Sb2AlNAs2 (P-3m1)

This crystal was derived from In2AlPAs2 (P-3m1; itself made from InAs by substitution) by replacing P by N, then replacing In by Sb.

The geometry is from r2SCAN (VASP, 520 eV cutoff) under symmetry constraints. Values from PBEsol (VASP), the machine-learned potential PET-OMAD-S and OFR2 (VASP) follow a separate relaxation.

Computing times, on virtual CPUs of a shared Intel Xeon server
Method | k-points | One run
r2SCAN (VASP) | 11×11×4 | not given
r2SCAN (GPAW) | 11×11×4 | 3.5 min on 8 CPUs
PBEsol (VASP) | 11×11×4 | not given
r2SCAN+D3(BJ) (GPAW) | 11×11×4 | 10 min on 2 CPUs
OFR2 (VASP) | 11×11×4 | not given
HSE06 (VASP) | 10×10×4 | not given
HSE12 (VASP) | 10×10×4 | not given
PET-OMAD-S | n/a | under 1 s on 1 CPU
One run is the wall time to compute the 6-atom cell from scratch, at fixed geometry with those k-points, plus any analysis of its bands, orbitals and charges, which differs between methods. HSE06 (VASP) takes its exact exchange from every second k-point along each axis. HSE12 (VASP) takes its exact exchange from every second k-point along each axis.

A machine-learned potential finds that this structure, once disturbed, distorts and gains at least 123 meV per atom. OFR2 is an orbital-free form of r2SCAN, made for metals, which takes the density's Laplacian in place of the kinetic energy density. The density of states is a broadened average over interpolated bands, and can be 20% or more from the value at the Fermi level itself.

The crystal is trigonal, P-3m1 (No. 164), with a = 3.799 Å, c = 9.115 Å. Its sites are Al 1a (0, 0, 0); N 1b (0, 0, 1/2); As 2d (2/3, 1/3, 0.158); Sb 2d (1/3, 2/3, 0.359).

At 0 K, PBEsol finds it unstable, with imaginary vibration at the zone centre (down to 179i cm⁻¹). In r2SCAN it is unstable against its elements.

Property | r2SCAN | PBEsol | PET-OMAD-S | OFR2
Formation energy (eV/atom) | 0.306 | 0.224 | 0.264 | 0.231
Volume per atom (Å³) | 18.99 | 18.70 | 18.68 | 18.77
Bulk modulus (GPa) | n/a | 99 | 92 | n/a
Density of states at E_F (states/eV per atom) | 0.22 | 0.26 | n/a | 0.25
Shear modulus (GPa) | n/a | 35 | 30 | n/a
Debye temperature from elasticity (K) | n/a | 294 | 275 | n/a
Highest phonon at Γ (cm⁻¹) | n/a | 285 | 288 | n/a

It has no band gap in r2SCAN. It has none in HSE06 or HSE12 either.